Relaxed structures: KHgS

In KHgS, every S atom was replaced by O, Se or Te. Each began in the structure of KHgS, and the atoms and the lattice relaxed within its symmetry.

KHgS (C2/m), relaxed in PBEsol (VASP):
{"group": "C2/m", "cell": {"a": 10.939, "b": 4.251, "c": 7.222, "beta": 100.75}, "sites": [["Hg", "4i", 0.1085, 0.5, 0.9337], ["K", "4i", 0.1197, 0, 0.3164], ["S", "4i", 0.1828, 0, 0.7638]]}

KHgO (C2/m), unstable to distortion according to a learned potential, relaxed in PBEsol (VASP):
{"group": "C2/m", "cell": {"a": 16.446, "b": 3.521, "c": 5.428, "beta": 108.89}, "sites": [["Hg", "4i", 0.0848, 0.5, 0.0862], ["K", "4i", 0.1967, 0, 0.6975], ["O", "4i", 0.1784, 0, 0.1801]]}

KHgO (C2/m), unstable to distortion according to a learned potential, relaxed in r2SCAN (VASP):
{"group": "C2/m", "cell": {"a": 16.442, "b": 3.532, "c": 5.44, "beta": 107.96}, "sites": [["Hg", "4i", 0.0847, 0.5, 0.0893], ["K", "4i", 0.1961, 0, 0.6988], ["O", "4i", 0.1784, 0, 0.1839]]}

KHgTe (C2/m), relaxed in r2SCAN (VASP):
{"group": "C2/m", "cell": {"a": 11.991, "b": 4.783, "c": 7.637, "beta": 99.68}, "sites": [["Hg", "4i", 0.0993, 0.5, 0.9308], ["K", "4i", 0.1179, 0, 0.2861], ["Te", "4i", 0.1768, 0, 0.759]]}

KHgSe (C2/m), held on the lattice of KHgS, relaxed in PBEsol (VASP):
{"group": "C2/m", "cell": {"a": 10.939, "b": 4.251, "c": 7.222, "beta": 100.75}, "sites": [["Hg", "4i", 0.1075, 0.5, 0.9344], ["K", "4i", 0.1139, 0, 0.3083], ["Se", "4i", 0.1833, 0, 0.7513]]}

KHgSe (C2/m), held on the lattice of KHgS, relaxed in r2SCAN (VASP):
{"group": "C2/m", "cell": {"a": 11.043, "b": 4.274, "c": 7.315, "beta": 100.55}, "sites": [["Hg", "4i", 0.1057, 0.5, 0.9321], ["K", "4i", 0.1142, 0, 0.3092], ["Se", "4i", 0.1831, 0, 0.7505]]}
